Relaxed structures: TaMn2Ge

The amount of Ga in TaMn2Ge was varied, by putting it in place of one Ge atom in cells of 32 and 16 atoms. In each cell the atoms and the lattice relaxed.

TaMn2Ge (P4/mmm), spin-polarized, relaxed in r2SCAN:
{"group": "P4/mmm", "cell": {"a": 4.103, "c": 3.099}, "sites": [["Ge", "1c", 0.5, 0.5, 0], ["Mn", "2e", 0, 0.5, 0.5], ["Ta", "1a", 0, 0, 0]]}

Ga substituting for Ge in TaMn2Ge (P4/mmm), 12.5% Ga, spin-polarized, relaxed in PBEsol:
{"group": "I4/mmm", "cell": {"a": 8.173, "c": 12.299}, "sites": [["Ga", "2a", 0, 0, 0], ["Ge", "2b", 0, 0, 0.5], ["Ge", "4c", 0, 0.5, 0], ["Ge", "4d", 0, 0.5, 0.25], ["Ge", "4e", 0, 0, 0.2479], ["Mn", "16n", 0, 0.2496, 0.375], ["Mn", "16n", 0, 0.2519, 0.1259], ["Ta", "8f", 0.25, 0.25, 0.25], ["Ta", "8h", 0.2492, 0.2492, 0]]}

Ga substituting for Ge in TaMn2Ge (P4/mmm), 12.5% Ga, spin-polarized, relaxed in r2SCAN:
{"group": "I4/mmm", "cell": {"a": 8.212, "c": 12.415}, "sites": [["Ga", "2b", 0, 0, 0.5], ["Ge", "2a", 0, 0, 0], ["Ge", "4c", 0, 0.5, 0], ["Ge", "4d", 0, 0.5, 0.25], ["Ge", "4e", 0, 0, 0.2533], ["Mn", "16n", 0, 0.2491, 0.1251], ["Mn", "16n", 0, 0.2523, 0.3743], ["Ta", "8f", 0.25, 0.25, 0.25], ["Ta", "8h", 0.2491, 0.2491, 0.5]]}

Ga substituting for Ge in TaMn2Ge (P4/mmm), 25% Ga, spin-polarized, relaxed in PBEsol:
{"group": "I4/mmm", "cell": {"a": 8.174, "c": 6.158}, "sites": [["Ga", "2b", 0, 0, 0.5], ["Ge", "2a", 0, 0, 0], ["Ge", "4c", 0, 0.5, 0], ["Mn", "16n", 0, 0.2515, 0.2465], ["Ta", "8h", 0.2484, 0.2484, 0.5]]}

Ga substituting for Ge in TaMn2Ge (P4/mmm), 25% Ga, spin-polarized, relaxed in r2SCAN:
{"group": "I4/mmm", "cell": {"a": 8.214, "c": 6.217}, "sites": [["Ga", "2b", 0, 0, 0.5], ["Ge", "2a", 0, 0, 0], ["Ge", "4c", 0, 0.5, 0], ["Mn", "16n", 0, 0.2514, 0.2468], ["Ta", "8h", 0.2485, 0.2485, 0.5]]}
